Relaxed structures: YGe2InTe5

Biaxial strain was applied to YGe2InTe5 in the (0001) plane. Positive strain is tensile. The atoms and the rest of the lattice relaxed, so that the only stress is the imposed one.

YGe2InTe5 (P3m1), -1% biaxial strain in the (0001) plane, relaxed in rev-vdW-DF2 (Quantum ESPRESSO):
{"group": "P3m1", "cell": {"a": 4.232, "c": 17.26}, "sites": [["Ge", "1b", "1/3", "2/3", 0.0952], ["Ge", "1c", "2/3", "1/3", 0.8956], ["In", "1a", 0, 0, 0.6794], ["Te", "1a", 0, 0, 0.0002], ["Te", "1b", "1/3", "2/3", 0.4163], ["Te", "1b", "1/3", "2/3", 0.801], ["Te", "1c", "2/3", "1/3", 0.2018], ["Te", "1c", "2/3", "1/3", 0.5927], ["Y", "1a", 0, 0, 0.3178]]}

YGe2InTe5 (P3m1), -2% biaxial strain in the (0001) plane, relaxed in rev-vdW-DF2 (Quantum ESPRESSO):
{"group": "P3m1", "cell": {"a": 4.189, "c": 17.391}, "sites": [["Ge", "1b", "1/3", "2/3", 0.0954], ["Ge", "1c", "2/3", "1/3", 0.8955], ["In", "1a", 0, 0, 0.6795], ["Te", "1a", 0, 0, 0.0001], ["Te", "1b", "1/3", "2/3", 0.4169], ["Te", "1b", "1/3", "2/3", 0.8006], ["Te", "1c", "2/3", "1/3", 0.2018], ["Te", "1c", "2/3", "1/3", 0.5923], ["Y", "1a", 0, 0, 0.3179]]}

YGe2InTe5 (P3m1), -3% biaxial strain in the (0001) plane, relaxed in rev-vdW-DF2 (Quantum ESPRESSO):
{"group": "P3m1", "cell": {"a": 4.147, "c": 17.526}, "sites": [["Ge", "1b", "1/3", "2/3", 0.0958], ["Ge", "1c", "2/3", "1/3", 0.8954], ["In", "1a", 0, 0, 0.6797], ["Te", "1a", 0, 0, 0.0001], ["Te", "1b", "1/3", "2/3", 0.4174], ["Te", "1b", "1/3", "2/3", 0.8002], ["Te", "1c", "2/3", "1/3", 0.2017], ["Te", "1c", "2/3", "1/3", 0.5918], ["Y", "1a", 0, 0, 0.3179]]}

YGe2InTe5 (P3m1), -3% biaxial strain in the (0001) plane, other dimensions held, relaxed in rev-vdW-DF2 (Quantum ESPRESSO):
{"group": "P3m1", "cell": {"a": 4.147, "c": 17.123}, "sites": [["Ge", "1b", "1/3", "2/3", 0.0959], ["Ge", "1c", "2/3", "1/3", 0.8949], ["In", "1a", 0, 0, 0.6776], ["Te", "1a", 0, 0, 0.9999], ["Te", "1b", "1/3", "2/3", 0.4212], ["Te", "1b", "1/3", "2/3", 0.799], ["Te", "1c", "2/3", "1/3", 0.2029], ["Te", "1c", "2/3", "1/3", 0.5886], ["Y", "1a", 0, 0, 0.3199]]}
